Cu2CaGeTe4 (I-42m)

Cu2CaGeTe4 was derived from Cu2ZnGeTe4 (I-42m) by replacing Zn by Ca.

The geometry is from r2SCAN (VASP, 500 eV cutoff) under symmetry constraints. Single-point runs followed with the hybrid HSE06 (VASP) and the hybrid r2SCANh (VASP). Values from PBEsol (VASP) follow a separate relaxation.

Computing times, on virtual CPUs of a shared Intel Xeon server
Method | k-points | One run
r2SCAN (VASP) | 9×9×9 | not given
r2SCAN (GPAW) | 9×9×9 | 11 min on 8 CPUs
PBEsol (VASP) | 9×9×9 | not given
r2SCAN-L (VASP) | 9×9×9 | not given
r2SCANh (VASP) | 5×5×5 | not given
HSE06 (VASP) | 8×8×8 | not given
One run is the wall time to compute the 8-atom cell from scratch, at fixed geometry with those k-points, plus any analysis of its bands, orbitals and charges, which differs between methods. HSE06 (VASP) takes its exact exchange from every second k-point along each axis.

Spin-orbit coupling is left out of the properties listed below, though the crystal holds Te. r2SCANh is a global hybrid on r2SCAN.

The crystal is tetragonal (I-42m). Its primitive cell in extended XYZ format, in Å:
8
Lattice="-3.2637 3.2637 5.7063 3.2637 -3.2637 5.7063 3.2637 3.2637 -5.7063" pbc="T T T"
Cu 3.264 0 2.853
Cu 0 3.264 2.853
Ca 0 0 0
Ge 0 0 5.706
Te 1.44 -1.44 4.06
Te 1.824 1.824 1.646
Te -1.44 1.44 4.06
Te 1.44 1.44 7.353

Ca has 4 Te at 3.06 Å; Cu has 4 Te at 2.62 Å; Ge has 4 Te at 2.62 Å.

Property | r2SCAN | HSE06 | PBEsol | r2SCANh
Band gap (eV) | 0.80 | 1.36 | 0.54 | 1.30
Formation energy (eV/atom) | −0.465 | n/a | −0.342 | n/a
Volume per atom (Å³) | 30.39 | n/a | 29.58 | n/a
Harmonic-mean electron mass (m_e) | 0.519 | n/a | 0.454 | n/a

In r2SCAN the gap is indirect; the valence edge is mainly Cu d and Te p; the conduction edge is mainly Te p and Cu d.